Crystal record: TaNb4N5 (R-3m)

The starting structure is that of NbN (Fm-3m), with 1/5 of the Nb replaced by Ta in one ordered arrangement.

We optimised the atoms and lattice with plane-wave PBE, keeping the symmetry. For comparison we relaxed it with the machine-learned potential PET-OMAD-S.

Computing times, on virtual CPUs of a shared Intel Xeon (Granite Rapids) server
Method | k-points | One run
PBE | 11×11×11 | 1.8 min on 1 CPU
r2SCAN | 11×11×11 | 3 min on 1 CPU
PET-OMAD-S | n/a | under 1 s on 1 CPU
One run is the wall time to compute the 10-atom cell from scratch, at fixed geometry with those k-points, plus any analysis of its bands, orbitals and charges, which differs between methods.

A machine-learned potential finds that this structure, once disturbed, distorts and gains at least 91 meV per atom. The density of states is a broadened average over interpolated bands, and can be 20% or more from the value at the Fermi level itself.

The crystal is trigonal (R-3m). Its primitive cell in fractional coordinates:
a, b, c = 3.128, 3.128, 12.883 Å; α, β, γ = 90°, 96.97°, 120°
N 0.7997 0.8999 0.6996
N 0 0.5 0.5
N 0.2003 0.1001 0.3004
N 0.3975 0.6987 0.0962
N 0.6025 0.3013 0.9038
Nb 0.3991 0.1996 0.5987
Nb 0.6009 0.8004 0.4013
Nb 0.7999 0.4 0.1999
Nb 0.2001 0.6 0.8001
Ta 0 0 0

Property | Method and value
Formation energy (eV/atom) | PBE gives −0.937, PET-OMAD-S gives −1.170
Volume per atom (Å³) | PBE gives 10.81, PET-OMAD-S gives 10.50
Bulk modulus (GPa) | PET-OMAD-S gives 337
Density of states at E_F (states/eV per atom) | PBE gives 0.48

It has no band gap in PBE, and the states at the Fermi level are mainly Nb d.

At 0 K, PET-OMAD-S finds it unstable, with imaginary vibration in a supercell of 40 atoms (down to 286i cm⁻¹).